Relaxed structures: TiN

The amount of C in strained TiN was varied, by putting it in place of one N atom in cells of 32, 16 and 8 atoms. In each cell the atoms and the lattice normal to the strained plane relaxed.

C substituting for N in TiN (I4/mmm), under -0.75% of biaxial strain in the (001) plane, 6.25% C, relaxed in PBEsol (VASP):
{"group": "I4/mmm", "cell": {"a": 8.346, "c": 8.455}, "sites": [["C", "2b", 0, 0, 0.5], ["N", "2a", 0, 0, 0], ["N", "4c", 0, 0.5, 0], ["N", "8h", 0.2495, 0.2495, 0], ["N", "16n", 0, 0.2504, 0.2496], ["Ti", "4d", 0, 0.5, 0.25], ["Ti", "4e", 0, 0, 0.2522], ["Ti", "8f", 0.25, 0.25, 0.25], ["Ti", "8i", 0, 0.25, 0], ["Ti", "8j", 0, 0.2485, 0.5]]}

C substituting for N in TiN (I4/mmm), under -0.75% of biaxial strain in the (001) plane, 12.5% C, relaxed in PBEsol (VASP):
{"group": "I4/mmm", "cell": {"a": 5.902, "c": 8.467}, "sites": [["C", "2a", 0, 0, 0], ["N", "2b", 0, 0, 0.5], ["N", "4c", 0, 0.5, 0], ["N", "8f", 0.25, 0.25, 0.25], ["Ti", "4d", 0, 0.5, 0.25], ["Ti", "4e", 0, 0, 0.2477], ["Ti", "8h", 0.2487, 0.2487, 0]]}

C substituting for N in TiN (I4/mmm), under -0.75% of biaxial strain in the (001) plane, 25% C, relaxed in PBEsol (VASP):
8
Lattice="2.9508 -2.9508 0 -2.9508 -2.9508 0 -2.9508 0 -4.2581" pbc="T T T"
Ti 0 -2.951 -4.209
Ti -1.475 -4.426 -2.129
N -2.951 -2.951 -2.129
C 0 -2.951 -2.129
Ti -1.475 -1.475 -2.129
Ti 0 -2.951 -0.049
N -1.475 -1.475 0
N 1.475 -1.475 0
